Relaxed structures: AlP

Films of AlP were cut with (10-10) or (11-20) faces. Each has the bulk's composition, and bare surfaces. The in-plane lattice was held at the bulk's, and all atoms relaxed.

The (10-10) surface of AlP (P63mc), 10.0 Å film, relaxed in r2SCAN (VASP):
12
Lattice="3.8619 0 0 0 6.346 0 0 0 20.8114" pbc="T T F"
P 1.931 5.599 6.325
Al 1.931 3.465 7.014
Al 0 6.215 7.518
P 0 2.299 7.618
P 0 5.492 9.815
Al 0 3.107 9.892
Al 1.931 6.28 10.919
P 1.931 2.319 10.996
P 1.931 5.472 13.193
Al 1.931 3.042 13.293
Al 0 0.292 13.798
P 0 2.426 14.487

The (10-10) surface of AlP (P63mc), 10.0 Å film, relaxed in PBEsol (Quantum ESPRESSO):
12
Lattice="3.8589 0 0 0 6.3369 0 0 0 20.8114" pbc="T T F"
P 1.929 5.608 6.297
Al 1.929 3.486 7.056
Al 0 6.195 7.519
P 0 2.288 7.624
P 0 5.473 9.808
Al 0 3.089 9.892
Al 1.929 6.257 10.919
P 1.929 2.305 11.003
P 1.929 5.456 13.188
Al 1.929 3.027 13.292
Al 0 0.317 13.755
P 0 2.44 14.515

The (11-20) surface of AlP (P63mc), 9.7 Å film, relaxed in r2SCAN (VASP):
20
Lattice="6.346 0 0 0 6.689 0 0 0 20.7313" pbc="T T F"
P 5.541 1.21 6.358
P 2.368 5.479 6.358
Al 3.371 0.761 6.943
Al 0.198 5.928 6.943
P 2.322 2.24 8.421
Al 6.27 2.198 8.366
P 5.495 4.449 8.421
Al 3.097 4.491 8.366
Al 3.115 1.122 10.366
P 5.506 1.131 10.366
P 2.333 5.558 10.366
Al 6.288 5.567 10.366
P 2.322 2.24 12.31
P 5.495 4.449 12.31
Al 6.27 2.198 12.365
Al 3.097 4.491 12.365
Al 3.371 0.761 13.788
Al 0.198 5.928 13.788
P 5.541 1.21 14.373
P 2.368 5.479 14.373
